Tetragonal Ti2Mo2N3 from first principles

The starting structure is that of Nb4N3 (I4/mmm), with Nb replaced by equal parts of Ti and Mo in one ordered arrangement.

We optimised the atoms and lattice with plane-wave r2SCAN in our DFT code, keeping the symmetry. For comparison we relaxed it with the hybrid HSE06 (our DFT code) and PBEsol (our DFT code).

Computing times, on virtual CPUs of a shared AMD EPYC server
Method | k-points | One run
r2SCAN (our DFT code) | 12×12×12 | 49 s on 1 CPU
PBEsol (our DFT code) | 12×12×12 | 34 s on 1 CPU
OFR2 (VASP) | 12×12×12 | not given
r2SCAN+SOC (our DFT code) | 12×12×12 | 84 s on 2 CPUs
HSEsol (our DFT code) | 10×10×10 | 33 s on 8 CPUs
HSE06 (our DFT code) | 10×10×10 | 33 s on 8 CPUs
PBEsol+DMFT (w2dynamics) | 12×12×12 | not given
One run is the wall time to compute the 7-atom cell from scratch, at fixed geometry with those k-points, plus any analysis of its bands, orbitals and charges, which differs between methods. DMFT's k-points and times are for primitive cells, which can have fewer atoms, and one run covers its bands and all the iterations of its loop.

The resistivity is only the part that phonons cause in a perfect, ordered crystal, by the Boltzmann equation with harmonic phonons and no thermal expansion. In tests, half of 74 compounds measured 1.1 to 2 times r2SCAN's value, or 1.2 to 2.1 times PBEsol's, in part from their defects. A quarter measured more, carbides often several times as much, and a few about a third less than was computed. The mean over directions is the inverse of the mean conductivity, and is near a polycrystal's value. HSE06 tends to make a metal's bands too wide and its moments too large, so a GGA is often nearer to measurement.

data_Ti2Mo2N3
_symmetry_space_group_name_H-M 'I4/mmm'
_symmetry_Int_Tables_number 139
_cell_length_a 4.23
_cell_length_b 4.23
_cell_length_c 8.358
_cell_angle_alpha 90
_cell_angle_beta 90
_cell_angle_gamma 90
loop_
_atom_site_label
_atom_site_fract_x
_atom_site_fract_y
_atom_site_fract_z
N1 0 0.5 0.25
N2 0 0 0
Ti1 0 0 0.2503
Mo1 0 0.5 0

Formation energy (eV/atom): r2SCAN gives −1.195, HSE06 gives −1.111, PBEsol gives −1.242
Volume per atom (Å³): r2SCAN gives 10.68, HSE06 gives 10.46, PBEsol gives 10.48
Resistivity from phonons at 300 K (mean over directions), in μΩ cm: r2SCAN gives 24.3, PBEsol gives 19.2
Bulk modulus (GPa): HSE06 gives 321, PBEsol gives 307

It has no band gap in r2SCAN, and the states at the Fermi level are mainly Mo d and Ti d. It has none in HSEsol or HSE06 either. Dynamical mean-field theory (PBEsol+DMFT in w2dynamics; U = 3.7 eV and J = 0.53 eV on Mo d; U = 4.6 eV and J = 0.57 eV on Ti d; a static U of 6 eV on N p) describes the paramagnet at 600 K. Such results depend on U and J, and some true Mott insulators stay metals. The paramagnet is a Fermi liquid. It has a mass enhancement of 1.2 and no large unscreened d moment.

At 0 K, r2SCAN finds no imaginary vibration in a supercell of 448 atoms.